Relaxed structures: Co3Pt2Pd2Ni

In Co3Pt2Pd2Ni, every Pt atom was replaced by Mn, Cu or Sn. Each began in the structure of Co3Pt2Pd2Ni, and the atoms and the lattice relaxed within its symmetry.

Co3Pt2Pd2Ni (P-4m2), spin-polarized, relaxed in PBEsol (VASP):
{"group": "P-4m2", "cell": {"a": 3.752, "c": 7.253}, "sites": [["Co", "1b", 0.5, 0.5, 0], ["Co", "1c", 0.5, 0.5, 0.5], ["Co", "1d", 0, 0, 0.5], ["Ni", "1a", 0, 0, 0], ["Pd", "2g", 0, 0.5, 0.2505], ["Pt", "2g", 0, 0.5, 0.7497]]}

Co3Cu2Pd2Ni (P-4m2), spin-polarized, relaxed in PBEsol (VASP):
{"group": "P-4m2", "cell": {"a": 3.561, "c": 7.442}, "sites": [["Co", "1b", 0.5, 0.5, 0], ["Co", "1c", 0.5, 0.5, 0.5], ["Co", "1d", 0, 0, 0.5], ["Cu", "2g", 0, 0.5, 0.7507], ["Ni", "1a", 0, 0, 0], ["Pd", "2g", 0, 0.5, 0.2493]]}

Co3Sn2Pd2Ni (P-4m2), spin-polarized, relaxed in PBEsol (VASP):
{"group": "P-4m2", "cell": {"a": 3.909, "c": 7.092}, "sites": [["Co", "1b", 0.5, 0.5, 0], ["Co", "1c", 0.5, 0.5, 0.5], ["Co", "1d", 0, 0, 0.5], ["Ni", "1a", 0, 0, 0], ["Pd", "2g", 0, 0.5, 0.2527], ["Sn", "2g", 0, 0.5, 0.7528]]}

Co3Cu2Pd2Ni (P-4m2), held on the lattice of Co3Pt2Pd2Ni, spin-polarized, relaxed in r2SCAN (VASP):
{"group": "P-4m2", "cell": {"a": 3.825, "c": 7.235}, "sites": [["Co", "1b", 0.5, 0.5, 0], ["Co", "1c", 0.5, 0.5, 0.5], ["Co", "1d", 0, 0, 0.5], ["Cu", "2g", 0, 0.5, 0.7528], ["Ni", "1a", 0, 0, 0], ["Pd", "2g", 0, 0.5, 0.249]]}

Co3Cu2Pd2Ni (P-4m2), held on the lattice of Co3Pt2Pd2Ni, spin-polarized, relaxed in PBEsol (VASP):
{"group": "P-4m2", "cell": {"a": 3.752, "c": 7.253}, "sites": [["Co", "1b", 0.5, 0.5, 0], ["Co", "1c", 0.5, 0.5, 0.5], ["Co", "1d", 0, 0, 0.5], ["Cu", "2g", 0, 0.5, 0.7507], ["Ni", "1a", 0, 0, 0], ["Pd", "2g", 0, 0.5, 0.2487]]}
